Relaxed structures: VOCl

Biaxial strain was applied to VOCl in the (001) plane. Positive strain is tensile. The atoms and the rest of the lattice relaxed, so that the only stress is the imposed one.

VOCl (Pmmn), spin-polarized, relaxed in vdW-DF2 (SIESTA):
{"group": "Pmmn", "origin": 2, "cell": {"a": 3.448, "b": 3.78, "c": 8.055}, "sites": [["Cl", "2a", 0.25, 0.25, 0.6679], ["O", "2a", 0.25, 0.25, 0.0445], ["V", "2b", 0.25, 0.75, 0.1208]]}

VOCl (Pmmn), -0.8% biaxial strain in the (001) plane, spin-polarized, relaxed in r2SCAN+D3(BJ) (VASP):
{"group": "Pmmn", "origin": 2, "cell": {"a": 3.294, "b": 3.72, "c": 7.922}, "sites": [["Cl", "2a", 0.25, 0.25, 0.6678], ["O", "2a", 0.25, 0.25, 0.0432], ["V", "2b", 0.25, 0.75, 0.1182]]}

VOCl (Pmmn), -0.8% biaxial strain in the (001) plane, spin-polarized, relaxed in rev-vdW-DF2 (VASP):
{"group": "Pmmn", "origin": 2, "cell": {"a": 3.297, "b": 3.731, "c": 7.841}, "sites": [["Cl", "2a", 0.25, 0.25, 0.6692], ["O", "2a", 0.25, 0.25, 0.0493], ["V", "2b", 0.25, 0.75, 0.117]]}

VOCl (Pmmn), -0.8% biaxial strain in the (001) plane, spin-polarized, relaxed in vdW-DF2 (SIESTA):
{"group": "Pmmn", "origin": 2, "cell": {"a": 3.421, "b": 3.749, "c": 8.119}, "sites": [["Cl", "2a", 0.25, 0.25, 0.6679], ["O", "2a", 0.25, 0.25, 0.044], ["V", "2b", 0.25, 0.75, 0.1217]]}

VOCl (Pmmn), -1.6% biaxial strain in the (001) plane, spin-polarized, relaxed in r2SCAN+D3(BJ) (VASP):
{"group": "Pmmn", "origin": 2, "cell": {"a": 3.267, "b": 3.69, "c": 7.988}, "sites": [["Cl", "2a", 0.25, 0.25, 0.6678], ["O", "2a", 0.25, 0.25, 0.0422], ["V", "2b", 0.25, 0.75, 0.1191]]}

VOCl (Pmmn), -1.6% biaxial strain in the (001) plane, spin-polarized, relaxed in rev-vdW-DF2 (VASP):
{"group": "Pmmn", "origin": 2, "cell": {"a": 3.27, "b": 3.701, "c": 7.908}, "sites": [["Cl", "2a", 0.25, 0.25, 0.6689], ["O", "2a", 0.25, 0.25, 0.0486], ["V", "2b", 0.25, 0.75, 0.1183]]}

VOCl (Pmmn), -1.6% biaxial strain in the (001) plane, spin-polarized, relaxed in vdW-DF2 (SIESTA):
{"group": "Pmmn", "origin": 2, "cell": {"a": 3.393, "b": 3.719, "c": 8.19}, "sites": [["Cl", "2a", 0.25, 0.25, 0.6682], ["O", "2a", 0.25, 0.25, 0.0437], ["V", "2b", 0.25, 0.75, 0.1224]]}

VOCl (Pmmn), -2.4% biaxial strain in the (001) plane, spin-polarized, relaxed in r2SCAN+D3(BJ) (VASP):
{"group": "Pmmn", "origin": 2, "cell": {"a": 3.241, "b": 3.66, "c": 8.052}, "sites": [["Cl", "2a", 0.25, 0.25, 0.6676], ["O", "2a", 0.25, 0.25, 0.0413], ["V", "2b", 0.25, 0.75, 0.12]]}

VOCl (Pmmn), -2.4% biaxial strain in the (001) plane, spin-polarized, relaxed in rev-vdW-DF2 (VASP):
{"group": "Pmmn", "origin": 2, "cell": {"a": 3.244, "b": 3.671, "c": 7.98}, "sites": [["Cl", "2a", 0.25, 0.25, 0.6685], ["O", "2a", 0.25, 0.25, 0.0477], ["V", "2b", 0.25, 0.75, 0.1197]]}

VOCl (Pmmn), -2.4% biaxial strain in the (001) plane, spin-polarized, relaxed in vdW-DF2 (SIESTA):
{"group": "Pmmn", "origin": 2, "cell": {"a": 3.366, "b": 3.689, "c": 8.25}, "sites": [["Cl", "2a", 0.25, 0.25, 0.6681], ["O", "2a", 0.25, 0.25, 0.0436], ["V", "2b", 0.25, 0.75, 0.1233]]}

VOCl (Pmmn), -2.4% biaxial strain in the (001) plane, other dimensions held, spin-polarized, relaxed in r2SCAN+D3(BJ) (VASP):
{"group": "Pmmn", "origin": 2, "cell": {"a": 3.241, "b": 3.66, "c": 7.855}, "sites": [["Cl", "2a", 0.25, 0.25, 0.6609], ["O", "2a", 0.25, 0.25, 0.0427], ["V", "2b", 0.25, 0.75, 0.1225]]}

VOCl (Pmmn), -2.4% biaxial strain in the (001) plane, other dimensions held, spin-polarized, relaxed in rev-vdW-DF2 (VASP):
{"group": "Pmmn", "origin": 2, "cell": {"a": 3.244, "b": 3.671, "c": 7.767}, "sites": [["Cl", "2a", 0.25, 0.25, 0.6612], ["O", "2a", 0.25, 0.25, 0.0494], ["V", "2b", 0.25, 0.75, 0.1222]]}

VOCl (Pmmn), -2.4% biaxial strain in the (001) plane, other dimensions held, spin-polarized, relaxed in vdW-DF2 (SIESTA):
{"group": "Pmmn", "origin": 2, "cell": {"a": 3.366, "b": 3.689, "c": 8.056}, "sites": [["Cl", "2a", 0.25, 0.25, 0.6617], ["O", "2a", 0.25, 0.25, 0.0448], ["V", "2b", 0.25, 0.75, 0.1257]]}
